Relaxed structures: AgAl3

In AgAl3, every Al atom was replaced by Mo or Pt. Each began in the structure of AgAl3, and the atoms and the lattice relaxed within its symmetry.

AgAl3 (Pm-3m), relaxed in PBE (VASP):
{"group": "Pm-3m", "cell": {"a": 4.077}, "sites": [["Ag", "1a", 0, 0, 0], ["Al", "3c", 0, 0.5, 0.5]]}

AgAl3 (Pm-3m), relaxed in LDA (GPAW):
{"group": "Pm-3m", "cell": {"a": 3.999}, "sites": [["Ag", "1a", 0, 0, 0], ["Al", "3c", 0, 0.5, 0.5]]}

AgAl3 (Pm-3m), relaxed in r2SCAN+rVV10 (VASP):
{"group": "Pm-3m", "cell": {"a": 4.026}, "sites": [["Ag", "1a", 0, 0, 0], ["Al", "3c", 0, 0.5, 0.5]]}

AgMo3 (Pm-3m), relaxed in r2SCAN+rVV10 (VASP):
{"group": "Pm-3m", "cell": {"a": 3.97}, "sites": [["Ag", "1a", 0, 0, 0], ["Mo", "3c", 0, 0.5, 0.5]]}

AgPt3 (Pm-3m), relaxed in PBE (VASP):
{"group": "Pm-3m", "cell": {"a": 3.997}, "sites": [["Ag", "1a", 0, 0, 0], ["Pt", "3c", 0, 0.5, 0.5]]}

AgPt3 (Pm-3m), held on the lattice of AgAl3, relaxed in PBE (VASP):
{"group": "Pm-3m", "cell": {"a": 4.077}, "sites": [["Ag", "1a", 0, 0, 0], ["Pt", "3c", 0, 0.5, 0.5]]}

AgPt3 (Pm-3m), held on the lattice of AgAl3, relaxed in LDA (GPAW):
{"group": "Pm-3m", "cell": {"a": 3.999}, "sites": [["Ag", "1a", 0, 0, 0], ["Pt", "3c", 0, 0.5, 0.5]]}

AgPt3 (Pm-3m), held on the lattice of AgAl3, relaxed in r2SCAN+rVV10 (VASP):
{"group": "Pm-3m", "cell": {"a": 4.026}, "sites": [["Ag", "1a", 0, 0, 0], ["Pt", "3c", 0, 0.5, 0.5]]}
